Relaxed structures: Hf2ZrIrAu2Al3

Films of Hf2ZrIrAu2Al3 with (010) faces were cut to different thicknesses. Each has the bulk's composition, and bare surfaces. Indices refer to the conventional cell of the ordered crystal (Amm2). On the hexagonal axes of the simpler crystal in which Zr and Hf aren't told apart, (010) is of the type {10-10}. The in-plane lattice was held at the bulk's, and all atoms relaxed.

Hf2ZrIrAu2Al3 (Amm2), relaxed in PBEsol:
{"group": "Amm2", "cell": {"a": 4.082, "b": 11.641, "c": 6.676}, "sites": [["Al", "2b", 0.5, 0, 0.0396], ["Al", "4e", 0.5, 0.1199, 0.6755], ["Au", "4e", 0.5, 0.1686, 0.2961], ["Hf", "4d", 0, 0.204, 0.0008], ["Ir", "2a", 0, 0, 0.8008], ["Zr", "2a", 0, 0, 0.3864]]}

Hf2ZrIrAu2Al3 (Amm2), relaxed in r2SCAN+SOC:
{"group": "Amm2", "cell": {"a": 4.105, "b": 11.667, "c": 6.691}, "sites": [["Al", "2b", 0.5, 0, 0.0389], ["Al", "4e", 0.5, 0.1199, 0.6759], ["Au", "4e", 0.5, 0.1686, 0.296], ["Hf", "4d", 0, 0.204, 0.0008], ["Ir", "2a", 0, 0, 0.8008], ["Zr", "2a", 0, 0, 0.3863]]}

The (010) surface of Hf2ZrIrAu2Al3 (Amm2), 5.8 Å film, relaxed in r2SCAN:
9
Lattice="4.107 0 0 0 6.7047 0 0 0 17.7456" pbc="T T F"
Hf 0 3.351 6.654
Au 2.053 1.412 7.021
Al 2.053 5.532 7.386
Zr 0 0.647 8.873
Al 2.053 3.168 8.873
Ir 0 4.616 8.873
Al 2.053 5.532 10.359
Au 2.053 1.412 10.725
Hf 0 3.351 11.091

The (010) surface of Hf2ZrIrAu2Al3 (Amm2), 5.8 Å film, relaxed in PBEsol:
9
Lattice="4.0818 0 0 0 6.6764 0 0 0 17.7456" pbc="T T F"
Hf 0 3.324 6.666
Au 2.041 1.405 7.013
Al 2.041 5.516 7.387
Zr 0 0.67 8.873
Al 2.041 3.138 8.873
Ir 0 4.601 8.873
Al 2.041 5.516 10.359
Au 2.041 1.405 10.733
Hf 0 3.324 11.08

The (010) surface of Hf2ZrIrAu2Al3 (Amm2), 11.6 Å film, relaxed in r2SCAN:
18
Lattice="4.107 0 0 0 6.7047 0 0 0 23.5644" pbc="T T F"
Hf 0 3.459 6.691
Au 2.053 1.446 6.988
Al 2.053 5.538 7.392
Zr 0 0.69 8.833
Ir 0 4.642 8.922
Al 2.053 3.122 8.952
Al 2.053 5.503 10.286
Au 2.053 1.328 10.784
Hf 0 3.292 11.306
Hf 0 6.644 12.258
Au 2.053 4.68 12.78
Al 2.053 2.15 13.278
Ir 0 1.29 14.642
Al 2.053 6.474 14.612
Zr 0 4.043 14.732
Al 2.053 2.186 16.173
Au 2.053 4.799 16.576
Hf 0 0.106 16.873

The (010) surface of Hf2ZrIrAu2Al3 (Amm2), 11.6 Å film, relaxed in PBEsol:
18
Lattice="4.0818 0 0 0 6.6764 0 0 0 23.5644" pbc="T T F"
Hf 0 3.427 6.708
Au 2.041 1.434 6.994
Al 2.041 5.52 7.4
Zr 0 0.699 8.837
Ir 0 4.626 8.924
Al 2.041 3.095 8.964
Al 2.041 5.485 10.289
Au 2.041 1.324 10.799
Hf 0 3.289 11.307
Hf 0 6.627 12.257
Au 2.041 4.662 12.766
Al 2.041 2.147 13.276
Ir 0 1.288 14.641
Al 2.041 6.433 14.6
Zr 0 4.037 14.727
Al 2.041 2.181 16.164
Au 2.041 4.773 16.571
Hf 0 0.088 16.856

The (010) surface of Hf2ZrIrAu2Al3 (Amm2), 17.5 Å film, relaxed in r2SCAN:
27
Lattice="4.107 0 0 0 6.7047 0 0 0 29.3833" pbc="T T F"
Hf 0 3.467 6.687
Au 2.053 1.458 6.98
Al 2.053 5.554 7.389
Zr 0 0.713 8.834
Al 2.053 3.133 8.948
Ir 0 4.652 8.912
Al 2.053 5.529 10.271
Au 2.053 1.344 10.797
Hf 0 3.3 11.289
Hf 0 6.672 12.296
Au 2.053 4.69 12.75
Al 2.053 2.13 13.288
Ir 0 1.316 14.692
Zr 0 4.085 14.692
Al 2.053 6.433 14.692
Al 2.053 2.13 16.095
Au 2.053 4.69 16.633
Hf 0 6.672 17.087
Hf 0 3.3 18.095
Au 2.053 1.344 18.587
Al 2.053 5.529 19.112
Al 2.053 3.133 20.436
Zr 0 0.713 20.549
Ir 0 4.652 20.471
Al 2.053 5.554 21.994
Au 2.053 1.458 22.403
Hf 0 3.467 22.697

The (010) surface of Hf2ZrIrAu2Al3 (Amm2), 17.5 Å film, relaxed in PBEsol:
27
Lattice="4.0818 0 0 0 6.6764 0 0 0 29.3833" pbc="T T F"
Hf 0 3.432 6.713
Au 2.041 1.444 6.996
Al 2.041 5.533 7.409
Zr 0 0.717 8.847
Ir 0 4.633 8.924
Al 2.041 3.104 8.969
Al 2.041 5.509 10.286
Au 2.041 1.339 10.818
Hf 0 3.292 11.298
Hf 0 6.651 12.306
Au 2.041 4.675 12.753
Al 2.041 2.131 13.291
Ir 0 1.318 14.692
Zr 0 4.072 14.692
Al 2.041 6.399 14.692
Al 2.041 2.131 16.093
Au 2.041 4.675 16.63
Hf 0 6.651 17.077
Hf 0 3.292 18.086
Au 2.041 1.339 18.565
Al 2.041 5.509 19.097
Al 2.041 3.104 20.414
Zr 0 0.717 20.536
Ir 0 4.633 20.459
Al 2.041 5.533 21.975
Au 2.041 1.444 22.387
Hf 0 3.432 22.671

The (010) surface of Hf2ZrIrAu2Al3 (Amm2), 17.5 Å film, relaxed in r2SCAN+SOC:
27
Lattice="4.1053 0 0 0 6.6906 0 0 0 29.3833" pbc="T T F"
Hf 0 3.448 6.696
Au 2.053 1.455 6.994
Al 2.053 5.544 7.395
Zr 0 0.713 8.836
Ir 0 4.644 8.922
Al 2.053 3.123 8.954
Al 2.053 5.52 10.279
Au 2.053 1.344 10.808
Hf 0 3.296 11.293
Hf 0 6.658 12.299
Au 2.053 4.682 12.749
Al 2.053 2.129 13.287
Ir 0 1.312 14.692
Zr 0 4.075 14.692
Al 2.053 6.414 14.692
Al 2.053 2.129 16.096
Au 2.053 4.682 16.634
Hf 0 6.658 17.084
Hf 0 3.296 18.09
Au 2.053 1.344 18.576
Al 2.053 5.52 19.105
Al 2.053 3.123 20.429
Zr 0 0.713 20.547
Ir 0 4.644 20.461
Al 2.053 5.544 21.988
Au 2.053 1.455 22.39
Hf 0 3.448 22.688
